Relaxed structures: GaAl3N2P2

In GaAl3N2P2, one Ga atom in 4 was replaced by B, Zn or In. All runs used one cell of 32 atoms, in which the atoms and the lattice relaxed.

GaAl3N2P2 (P3m1), relaxed in r2SCAN+D3(BJ):
{"group": "P3m1", "cell": {"a": 3.488, "c": 11.504}, "sites": [["Al", "1a", 0, 0, 0.2523], ["Al", "1c", "2/3", "1/3", 0.543], ["Al", "1c", "2/3", "1/3", 0.9613], ["Ga", "1a", 0, 0, 0.7531], ["N", "1a", 0, 0, 0.9212], ["N", "1c", "2/3", "1/3", 0.7073], ["P", "1a", 0, 0, 0.4558], ["P", "1c", "2/3", "1/3", 0.166]]}

Zn substituting for Ga in GaAl3N2P2 (P3m1), 1 in 4, relaxed in r2SCAN:
{"group": "P3m1", "cell": {"a": 6.942, "c": 11.667}, "sites": [["Al", "1a", 0, 0, 0.2548], ["Al", "1b", "1/3", "2/3", 0.5471], ["Al", "1b", "1/3", "2/3", 0.9564], ["Al", "3d", 0.0007, 0.5004, 0.2532], ["Al", "3d", 0.3273, 0.1637, 0.9581], ["Al", "3d", 0.3354, 0.1677, 0.5477], ["Ga", "3d", 0.5036, 0.0072, 0.7537], ["N", "1a", 0, 0, 0.9266], ["N", "1b", "1/3", "2/3", 0.7075], ["N", "3d", 0.0009, 0.5005, 0.9208], ["N", "3d", 0.3472, 0.1736, 0.7064], ["P", "1a", 0, 0, 0.4568], ["P", "1b", "1/3", "2/3", 0.1626], ["P", "3d", 0.0006, 0.5003, 0.4541], ["P", "3d", 0.3333, 0.1666, 0.1644], ["Zn", "1a", 0, 0, 0.753]]}

Zn substituting for Ga in GaAl3N2P2 (P3m1), 1 in 4, relaxed in PBEsol:
{"group": "P3m1", "cell": {"a": 6.922, "c": 11.677}, "sites": [["Al", "1a", 0, 0, 0.2544], ["Al", "1b", "1/3", "2/3", 0.5477], ["Al", "1b", "1/3", "2/3", 0.956], ["Al", "3d", 0.0005, 0.5003, 0.2535], ["Al", "3d", 0.3277, 0.1638, 0.957], ["Al", "3d", 0.3346, 0.1673, 0.5485], ["Ga", "3d", 0.5032, 0.0064, 0.7537], ["N", "1a", 0, 0, 0.9263], ["N", "1b", "1/3", "2/3", 0.7086], ["N", "3d", 0.0008, 0.5004, 0.9209], ["N", "3d", 0.3456, 0.1728, 0.7078], ["P", "1a", 0, 0, 0.456], ["P", "1b", "1/3", "2/3", 0.1617], ["P", "3d", 0.0002, 0.5001, 0.4541], ["P", "3d", 0.3335, 0.1667, 0.163], ["Zn", "1a", 0, 0, 0.7532]]}

Zn substituting for Ga in GaAl3N2P2 (P3m1), 1 in 4, relaxed in r2SCAN+D3(BJ):
{"group": "P3m1", "cell": {"a": 6.911, "c": 11.63}, "sites": [["Al", "1a", 0, 0, 0.2548], ["Al", "1b", "1/3", "2/3", 0.5471], ["Al", "1b", "1/3", "2/3", 0.9566], ["Al", "3d", 0.0006, 0.5003, 0.2534], ["Al", "3d", 0.3275, 0.1638, 0.958], ["Al", "3d", 0.3352, 0.1676, 0.5478], ["Ga", "3d", 0.5034, 0.0068, 0.7537], ["N", "1a", 0, 0, 0.9267], ["N", "1b", "1/3", "2/3", 0.7077], ["N", "3d", 0.0009, 0.5004, 0.921], ["N", "3d", 0.3468, 0.1734, 0.7066], ["P", "1a", 0, 0, 0.4564], ["P", "1b", "1/3", "2/3", 0.1624], ["P", "3d", 0.0005, 0.5002, 0.454], ["P", "3d", 0.3333, 0.1666, 0.164], ["Zn", "1a", 0, 0, 0.7529]]}

In substituting for Ga in GaAl3N2P2 (P3m1), 1 in 4, relaxed in r2SCAN:
{"group": "P3m1", "cell": {"a": 7.052, "c": 11.599}, "sites": [["Al", "1a", 0, 0, 0.2569], ["Al", "1b", "1/3", "2/3", 0.5461], ["Al", "1b", "1/3", "2/3", 0.9583], ["Al", "3d", 0.0031, 0.5015, 0.2508], ["Al", "3d", 0.3327, 0.1664, 0.966], ["Al", "3d", 0.3432, 0.1716, 0.5391], ["Ga", "3d", 0.5038, 0.0075, 0.7539], ["In", "1a", 0, 0, 0.7446], ["N", "1a", 0, 0, 0.9301], ["N", "1b", "1/3", "2/3", 0.7092], ["N", "3d", 0.3562, 0.1781, 0.7019], ["N", "3d", 0.5006, 0.0012, 0.9218], ["P", "1a", 0, 0, 0.4626], ["P", "1b", "1/3", "2/3", 0.1629], ["P", "3d", 0.0056, 0.5028, 0.453], ["P", "3d", 0.332, 0.166, 0.1698]]}

In substituting for Ga in GaAl3N2P2 (P3m1), 1 in 4, relaxed in PBEsol:
{"group": "P3m1", "cell": {"a": 7.034, "c": 11.61}, "sites": [["Al", "1a", 0, 0, 0.2579], ["Al", "1b", "1/3", "2/3", 0.5476], ["Al", "1b", "1/3", "2/3", 0.9568], ["Al", "3d", 0.0035, 0.5018, 0.2509], ["Al", "3d", 0.3329, 0.1664, 0.9651], ["Al", "3d", 0.3438, 0.1719, 0.5396], ["Ga", "3d", 0.5036, 0.0072, 0.7541], ["In", "1a", 0, 0, 0.7447], ["N", "1a", 0, 0, 0.93], ["N", "1b", "1/3", "2/3", 0.7111], ["N", "3d", 0.3561, 0.1781, 0.7028], ["N", "3d", 0.5007, 0.0015, 0.922], ["P", "1a", 0, 0, 0.4627], ["P", "1b", "1/3", "2/3", 0.1612], ["P", "3d", 0.0067, 0.5034, 0.4526], ["P", "3d", 0.3315, 0.1658, 0.1689]]}

In substituting for Ga in GaAl3N2P2 (P3m1), 1 in 4, relaxed in r2SCAN+D3(BJ):
{"group": "P3m1", "cell": {"a": 7.021, "c": 11.561}, "sites": [["Al", "1a", 0, 0, 0.2574], ["Al", "1b", "1/3", "2/3", 0.5463], ["Al", "1b", "1/3", "2/3", 0.9582], ["Al", "3d", 0.0031, 0.5016, 0.2508], ["Al", "3d", 0.3328, 0.1664, 0.9659], ["Al", "3d", 0.3435, 0.1717, 0.5392], ["Ga", "3d", 0.5036, 0.0073, 0.754], ["In", "1a", 0, 0, 0.7445], ["N", "1a", 0, 0, 0.9301], ["N", "1b", "1/3", "2/3", 0.7096], ["N", "3d", 0.3564, 0.1782, 0.7021], ["N", "3d", 0.5006, 0.0013, 0.922], ["P", "1a", 0, 0, 0.4626], ["P", "1b", "1/3", "2/3", 0.1625], ["P", "3d", 0.0059, 0.5029, 0.4527], ["P", "3d", 0.3318, 0.1659, 0.1696]]}
